RbBe3CoF9 (P-6c2)

The starting structure is that of RbBe3ZnF9 (P-6c2), with Zn replaced by Co.

Method
VASP relaxed the atoms and the lattice in PBE+U, with PBE PAW potentials (Be, F, Co, Rb_sv), a 520 eV cutoff, Gaussian smearing of 0.05 eV, U = 3.32 eV on Co d and 4×4×2 k-points along the computed cell's own vectors. r2SCAN was run once at that geometry, with no U, from the same starting spins. The spins are collinear and spin–orbit coupling is left out, so no moment has an orbital part. An atom's moment is the part within a sphere round it, so the atoms' moments needn't add up to the cell's. In a test, such moments on V to Ni lay typically 0.2 to 0.4 μB from measured ordered moments. In a test, a search of spin orders like the one below ended with antiparallel spins for three in four known antiferromagnets, and with parallel ones for seven in eight ferromagnets.

Computing times, on virtual CPUs of a shared server
Method | k-points | Work | Runs | Total CPU time
PBE+U (VASP) | 4×4×2 | 1 cell of 28 atoms, relaxed | 3 | 1.7 h
r2SCAN (VASP) | 4×4×2 | 1 cell of 28 atoms, fixed geometry | 1 | 2 h
A total includes any relaxation, mostly from another method's geometry, and further runs for band edges, spin states, other properties or references, whose cells and meshes can differ.

The PBE+U formation energy is against the pure elements, each relaxed by the same method but with no U on Co. It includes the fitted corrections of Wang et al. (2021) that the Materials Project uses: −0.462 eV for each F and −1.638 eV for each Co. In a test on known compounds, such values lay typically 0.05 eV per atom from measured enthalpies, and over 0.18 in one case of ten. It doesn't show whether the crystal is stable against other compounds.

Results
Net spin moment of the 28-atom cell: PBE+U gives 6.00 μB, r2SCAN gives 6.00 μB
Formation energy: PBE+U gives −3.273 eV/atom
Volume: PBE+U gives 13.96 Å³ per atom

In PBE+U the state given has parallel spins, and a gap at the computed k-points. Its spins started with sizes of 4 μB on Co. The crystal was first relaxed from a start with parallel spins, and one other pattern of signs was then tried at that geometry. The first state is the one given. The other had antiparallel spins that cancel, and lay within 1 meV per atom of Co of it, above or below. So small a difference leaves the true order open. The relaxation kept the symmetry of the atoms and their starting spins. Any distortions of under 0.02 Å were then averaged out.

Structure
The crystal is hexagonal (P-6c2). Its 28-atom cell in POSCAR format:
RbBe3CoF9
1.0
6.7953 0 0
-3.3977 5.8849 0
0 0 9.7733
Be F Co Rb
6 18 2 2
Direct
0.5432 0.6007 0.25
0.5432 0.9425 0.75
0.0575 0.6007 0.75
0.3993 0.4568 0.75
0.3993 0.9425 0.25
0.0575 0.4568 0.25
0.4202 0.3403 0.6193
0.92 0.5798 0.6193
0.6597 0.08 0.6193
0.6597 0.5798 0.3807
0.5729 0.8504 0.25
0.2775 0.4271 0.25
0.1496 0.7225 0.25
0.1496 0.4271 0.75
0.2775 0.8504 0.75
0.5729 0.7225 0.75
0.6597 0.5798 0.1193
0.92 0.3403 0.3807
0.4202 0.08 0.3807
0.4202 0.08 0.1193
0.92 0.3403 0.1193
0.4202 0.3403 0.8807
0.92 0.5798 0.8807
0.6597 0.08 0.8807
0.6667 0.3333 0.5
0.6667 0.3333 0
0 0 0.5
0 0 0

Spin moments in μB, in the same order of atoms:
PBE+U: 0.00 0.00 0.00 0.00 0.00 0.00 0.02 0.02 0.02 0.02 0.00 0.00 0.00 0.00 0.00 0.00 0.02 0.02 0.02 0.02 0.02 0.02 0.02 0.02 2.82 2.82 0.00 0.00
r2SCAN: 0.00 0.00 0.00 0.00 0.00 0.00 0.03 0.03 0.03 0.03 0.00 0.00 0.00 0.00 0.00 0.00 0.03 0.03 0.03 0.03 0.03 0.03 0.03 0.03 2.77 2.77 0.00 0.00